Relaxed structures: Co2AlGe

In Co2AlGe, every Al atom was replaced by Ga or In. Each began in the structure of Co2AlGe, and the atoms and the lattice relaxed within its symmetry.

Co2AlGe (Fm-3m), spin-polarized, relaxed in PBEsol (VASP):
{"group": "Fm-3m", "cell": {"a": 5.673}, "sites": [["Al", "4a", 0, 0, 0], ["Co", "8c", 0.25, 0.25, 0.25], ["Ge", "4b", 0, 0, 0.5]]}

Co2AlGe (Fm-3m), spin-polarized, relaxed in WC (GPAW):
{"group": "Fm-3m", "cell": {"a": 5.694}, "sites": [["Al", "4a", 0, 0, 0], ["Co", "8c", 0.25, 0.25, 0.25], ["Ge", "4b", 0, 0, 0.5]]}

Co2AlGe (Fm-3m), spin-polarized, relaxed in BEEF-vdW (VASP):
{"group": "Fm-3m", "cell": {"a": 5.752}, "sites": [["Al", "4a", 0, 0, 0], ["Co", "8c", 0.25, 0.25, 0.25], ["Ge", "4b", 0, 0, 0.5]]}

Co2GaGe (Fm-3m), spin-polarized, relaxed in r2SCAN (VASP):
{"group": "Fm-3m", "cell": {"a": 5.734}, "sites": [["Co", "8c", 0.25, 0.25, 0.25], ["Ga", "4a", 0, 0, 0], ["Ge", "4b", 0, 0, 0.5]]}

Co2GaGe (Fm-3m), spin-polarized, relaxed in WC (GPAW):
{"group": "Fm-3m", "cell": {"a": 5.744}, "sites": [["Co", "8c", 0.25, 0.25, 0.25], ["Ga", "4a", 0, 0, 0], ["Ge", "4b", 0, 0, 0.5]]}

Co2GaGe (Fm-3m), spin-polarized, relaxed in BEEF-vdW (VASP):
{"group": "Fm-3m", "cell": {"a": 5.814}, "sites": [["Co", "8c", 0.25, 0.25, 0.25], ["Ga", "4a", 0, 0, 0], ["Ge", "4b", 0, 0, 0.5]]}

Co2InGe (Fm-3m), spin-polarized, relaxed in r2SCAN (VASP):
{"group": "Fm-3m", "cell": {"a": 6.011}, "sites": [["Co", "8c", 0.25, 0.25, 0.25], ["Ge", "4b", 0, 0, 0.5], ["In", "4a", 0, 0, 0]]}

Co2InGe (Fm-3m), spin-polarized, relaxed in WC (GPAW):
{"group": "Fm-3m", "cell": {"a": 5.985}, "sites": [["Co", "8c", 0.25, 0.25, 0.25], ["Ge", "4b", 0, 0, 0.5], ["In", "4a", 0, 0, 0]]}

Co2InGe (Fm-3m), spin-polarized, relaxed in BEEF-vdW (VASP):
{"group": "Fm-3m", "cell": {"a": 6.09}, "sites": [["Co", "8c", 0.25, 0.25, 0.25], ["Ge", "4b", 0, 0, 0.5], ["In", "4a", 0, 0, 0]]}

Co2GaGe (Fm-3m), held on the lattice of Co2AlGe, spin-polarized, relaxed in r2SCAN (VASP):
{"group": "Fm-3m", "cell": {"a": 5.684}, "sites": [["Co", "8c", 0.25, 0.25, 0.25], ["Ga", "4a", 0, 0, 0], ["Ge", "4b", 0, 0, 0.5]]}

Co2GaGe (Fm-3m), held on the lattice of Co2AlGe, spin-polarized, relaxed in PBEsol (VASP):
{"group": "Fm-3m", "cell": {"a": 5.673}, "sites": [["Co", "8c", 0.25, 0.25, 0.25], ["Ga", "4a", 0, 0, 0], ["Ge", "4b", 0, 0, 0.5]]}

Co2GaGe (Fm-3m), held on the lattice of Co2AlGe, spin-polarized, relaxed in WC (GPAW):
{"group": "Fm-3m", "cell": {"a": 5.694}, "sites": [["Co", "8c", 0.25, 0.25, 0.25], ["Ga", "4a", 0, 0, 0], ["Ge", "4b", 0, 0, 0.5]]}

Co2GaGe (Fm-3m), held on the lattice of Co2AlGe, spin-polarized, relaxed in BEEF-vdW (VASP):
{"group": "Fm-3m", "cell": {"a": 5.752}, "sites": [["Co", "8c", 0.25, 0.25, 0.25], ["Ga", "4a", 0, 0, 0], ["Ge", "4b", 0, 0, 0.5]]}
